Relaxed structures: MgPb3S4

One point defect at a time was put into MgPb3S4: S vacancy (next to 6 Pb); Pb vacancy (site 1 of 2). The perfect cell has 32 atoms. Its lattice was held, and the atoms relaxed.

MgPb3S4 (R-3m), relaxed in rSCAN (VASP):
{"group": "R-3m", "cell": {"a": 4.059, "c": 40.562}, "sites": [["Mg", "3a", 0, 0, 0], ["Pb", "3b", 0, 0, 0.5], ["Pb", "6c", 0, 0, 0.2545], ["S", "6c", 0, 0, 0.1227], ["S", "6c", 0, 0, 0.3669]]}

A neutral S vacancy (next to 6 Pb) in MgPb3S4 (R-3m), 32-atom cell, relaxed in rSCAN (VASP):
{"group": "R3m", "cell": {"a": 8.119, "c": 40.562}, "sites": [["Mg", "3a", 0, 0, 0.9999], ["Mg", "9b", 0.1676, 0.3351, 0.333], ["Pb", "3a", 0, 0, 0.2545], ["Pb", "3a", 0, 0, 0.4998], ["Pb", "3a", 0, 0, 0.7454], ["Pb", "9b", 0.0011, 0.5005, 0.7458], ["Pb", "9b", 0.0092, 0.5046, 0.5011], ["Pb", "9b", 0.1719, 0.3438, 0.5866], ["S", "3a", 0, 0, 0.1245], ["S", "3a", 0, 0, 0.3667], ["S", "3a", 0, 0, 0.6322], ["S", "9b", 0.0003, 0.5001, 0.8773], ["S", "9b", 0.0017, 0.5009, 0.6327], ["S", "9b", 0.1667, 0.3334, 0.7003], ["S", "9b", 0.1669, 0.3338, 0.4564]]}

A neutral Pb vacancy (site 1 of 2) in MgPb3S4 (R-3m), 32-atom cell, relaxed in r2SCAN (VASP):
{"group": "R3m", "cell": {"a": 8.138, "c": 40.721}, "sites": [["Mg", "3a", 0, 0, 0.5018], ["Mg", "9b", 0.1712, 0.3423, 0.8345], ["Pb", "3a", 0, 0, 0.7548], ["Pb", "3a", 0, 0, 0.9978], ["Pb", "9b", 0.0004, 0.5002, 0.754], ["Pb", "9b", 0.0035, 0.5018, 0.2437], ["Pb", "9b", 0.0043, 0.5022, 0.9978], ["S", "3a", 0, 0, 0.1343], ["S", "3a", 0, 0, 0.3776], ["S", "3a", 0, 0, 0.6224], ["S", "3a", 0, 0, 0.8671], ["S", "9b", 0.0069, 0.5035, 0.625], ["S", "9b", 0.167, 0.334, 0.7118], ["S", "9b", 0.1707, 0.3414, 0.4662], ["S", "9b", 0.1732, 0.3465, 0.1997]]}

A neutral Pb vacancy (site 1 of 2) in MgPb3S4 (R-3m), 32-atom cell, relaxed in PBEsol (VASP):
{"group": "R3m", "cell": {"a": 8.072, "c": 40.174}, "sites": [["Mg", "3a", 0, 0, 0.5015], ["Mg", "9b", 0.1708, 0.3416, 0.835], ["Pb", "3a", 0, 0, 0.7545], ["Pb", "3a", 0, 0, 0.9977], ["Pb", "9b", 0.0008, 0.5004, 0.7542], ["Pb", "9b", 0.0028, 0.5014, 0.2445], ["Pb", "9b", 0.0046, 0.5023, 0.9982], ["S", "3a", 0, 0, 0.1339], ["S", "3a", 0, 0, 0.3776], ["S", "3a", 0, 0, 0.6226], ["S", "3a", 0, 0, 0.8671], ["S", "9b", 0.0002, 0.5001, 0.3779], ["S", "9b", 0.0051, 0.5026, 0.6241], ["S", "9b", 0.1694, 0.3389, 0.4661], ["S", "9b", 0.1728, 0.3457, 0.1999]]}

A neutral Pb vacancy (site 1 of 2) in MgPb3S4 (R-3m), 32-atom cell, relaxed in rSCAN (VASP):
{"group": "R3m", "cell": {"a": 8.119, "c": 40.562}, "sites": [["Mg", "3a", 0, 0, 0.498], ["Mg", "9b", 0.0093, 0.5046, 0.4986], ["Pb", "3a", 0, 0, 0.0019], ["Pb", "3a", 0, 0, 0.2453], ["Pb", "9b", 0.1668, 0.3337, 0.5792], ["Pb", "9b", 0.1681, 0.3363, 0.0892], ["Pb", "9b", 0.1688, 0.3376, 0.3353], ["S", "3a", 0, 0, 0.1328], ["S", "3a", 0, 0, 0.3776], ["S", "3a", 0, 0, 0.6225], ["S", "3a", 0, 0, 0.8661], ["S", "9b", 0.0004, 0.5002, 0.6219], ["S", "9b", 0.0077, 0.5039, 0.8674], ["S", "9b", 0.0129, 0.5065, 0.1336], ["S", "9b", 0.1702, 0.3404, 0.7086]]}

A neutral Pb vacancy (site 1 of 2) in MgPb3S4 (R-3m), 32-atom cell, relaxed in LDA (CP2K):
{"group": "R3m", "cell": {"a": 7.994, "c": 39.508}, "sites": [["Mg", "3a", 0, 0, 0.4991], ["Mg", "9b", 0.0064, 0.5032, 0.4983], ["Pb", "3a", 0, 0, 0.0025], ["Pb", "3a", 0, 0, 0.2462], ["Pb", "9b", 0.1674, 0.3349, 0.5798], ["Pb", "9b", 0.1687, 0.3373, 0.0883], ["Pb", "9b", 0.1689, 0.3378, 0.3351], ["S", "3a", 0, 0, 0.1318], ["S", "3a", 0, 0, 0.377], ["S", "3a", 0, 0, 0.6225], ["S", "3a", 0, 0, 0.8667], ["S", "9b", 0.0005, 0.5003, 0.6223], ["S", "9b", 0.0067, 0.5034, 0.8679], ["S", "9b", 0.0141, 0.507, 0.1327], ["S", "9b", 0.1691, 0.3382, 0.7088]]}
